Crystal record: Mg2Fe3In (R-3m)

Mg2Fe3In was modelled from Mg2Co3Ga (R-3m) by replacing Co by Fe, then replacing Ga by In.

How was it computed?
VASP relaxed the cell in PBEsol, with PBE PAW potentials (Mg, Fe, In_d), a 450 eV cutoff, Gaussian smearing of 0.1 eV. That geometry also served for the hybrid HSE06 (our DFT code).

Computing times, on virtual CPUs of a shared AMD EPYC server
Method | k-points | One run
PBEsol (VASP) | 10×10×10 | not given
MS-PBEl (VASP) | 10×10×10 | not given
r2SCAN (our DFT code) | 10×10×10 | 97 s on 4 CPUs
HSE06 (our DFT code) | 8×8×8 | 1.7 min on 12 CPUs
PBEsol+DMFT (w2dynamics) | 10×10×10 | not given
One run is the wall time to compute the 6-atom cell from scratch, at fixed geometry with those k-points, plus any analysis of its bands, orbitals and charges, which differs between methods. DMFT's k-points and times are for primitive cells, which can have fewer atoms, and one run covers its bands and all the iterations of its loop.

The anisotropy is the energy with the spins across an axis, as a mean over such directions, less that with them along it. Here that axis is the crystal's main axis of symmetry. It is the spin-orbit part alone, with no dipolar or shape energy, for a perfectly ordered crystal at 0 K, from the magnetic force theorem on a finer k-mesh than the one listed (in the first method, 16×16×16). In tests on 17 metals, PBEsol gave the measured sign for 16, but came within a factor of two for only 10. HSE06 tends to make a metal's bands too wide and its moments too large, so a GGA is often nearer to measurement. Bulk Mg2Fe3In was computed with parallel spins. At its relaxed geometry under PBEsol, the lower of two antiparallel starts ends within 15 meV per magnetic atom, so the true order is left open.

Where are the atoms?
{"space_group": "R-3m (No. 166, hexagonal axes)", "abc_angstrom": [4.955, 4.955, 13.16], "angles": [90, 90, 120], "sites": [["Mg", "6c", 0, 0, 0.3852], ["Fe", "9d", 0, 0.5, 0.5], ["In", "3a", 0, 0, 0]]}

What does the calculation predict?
Formation energy (eV/atom): PBEsol gives 0.149
Spin moment per atom (μB): PBEsol gives 1.10, HSE06 gives 1.39
Volume per atom (Å³): PBEsol gives 15.55
Magnetocrystalline anisotropy (positive for an easy axis), in meV/atom: PBEsol gives −0.201

It has no band gap in PBEsol, and the states at the Fermi level are mainly Fe d. It has none in HSE06 either. r2SCAN in our DFT code disagrees on the magnetocrystalline anisotropy (positive for an easy axis), giving −0.085 meV/atom. Dynamical mean-field theory (PBEsol+DMFT in w2dynamics; U = 6.6 eV and J = 0.82 eV on Fe d) describes the paramagnet at 600 K. Such results depend on U and J. The paramagnet is a metal whose quasiparticles are damped, so its mass enhancement is rough. It has a mass enhancement of 4.6 and unscreened d moments of up to 1.8 μB.

What is known of its stability?
At 0 K, PBEsol in our DFT code finds no imaginary vibration at the zone centre. In PBEsol it is unstable against its elements.